Relaxed structures: Fe2CoPt2Ni

In Fe2CoPt2Ni, every Fe atom was replaced by Mn or W. Each began in the structure of Fe2CoPt2Ni, and the atoms and the lattice relaxed within its symmetry.

Mn2CoPt2Ni (P4mm), spin-polarized, not the ground state, relaxed in PBEsol:
{"group": "P4mm", "cell": {"a": 2.734, "c": 10.455}, "sites": [["Co", "1a", 0, 0, 0.6491], ["Mn", "1a", 0, 0, 0.3532], ["Mn", "1a", 0, 0, 0.9975], ["Ni", "1b", 0.5, 0.5, 0.5059], ["Pt", "1b", 0.5, 0.5, 0.176], ["Pt", "1b", 0.5, 0.5, 0.8184]]}

W2CoPt2Ni (P4mm), spin-polarized, relaxed in PBEsol:
{"group": "P4mm", "cell": {"a": 2.691, "c": 11.303}, "sites": [["Co", "1a", 0, 0, 0.6507], ["Ni", "1b", 0.5, 0.5, 0.5129], ["Pt", "1b", 0.5, 0.5, 0.1729], ["Pt", "1b", 0.5, 0.5, 0.8144], ["W", "1a", 0, 0, 0.3583], ["W", "1a", 0, 0, 0.9909]]}

W2CoPt2Ni (P4mm), held on the lattice of Fe2CoPt2Ni, spin-polarized, relaxed in r2SCAN:
{"group": "P4mm", "cell": {"a": 2.678, "c": 10.82}, "sites": [["Co", "1a", 0, 0, 0.6491], ["Ni", "1b", 0.5, 0.5, 0.5146], ["Pt", "1b", 0.5, 0.5, 0.1741], ["Pt", "1b", 0.5, 0.5, 0.8115], ["W", "1a", 0, 0, 0.3612], ["W", "1a", 0, 0, 0.9895]]}

W2CoPt2Ni (P4mm), held on the lattice of Fe2CoPt2Ni, spin-polarized, relaxed in PBEsol:
{"group": "P4mm", "cell": {"a": 2.636, "c": 10.785}, "sites": [["Co", "1a", 0, 0, 0.6484], ["Ni", "1b", 0.5, 0.5, 0.5163], ["Pt", "1b", 0.5, 0.5, 0.1741], ["Pt", "1b", 0.5, 0.5, 0.8096], ["W", "1a", 0, 0, 0.3619], ["W", "1a", 0, 0, 0.9897]]}

W2CoPt2Ni (P4mm), held on the lattice of Fe2CoPt2Ni, spin-polarized, relaxed in HSE06:
{"group": "P4mm", "cell": {"a": 2.769, "c": 10.553}, "sites": [["Co", "1a", 0, 0, 0.6503], ["Ni", "1b", 0.5, 0.5, 0.512], ["Pt", "1b", 0.5, 0.5, 0.1726], ["Pt", "1b", 0.5, 0.5, 0.815], ["W", "1a", 0, 0, 0.3612], ["W", "1a", 0, 0, 0.989]]}
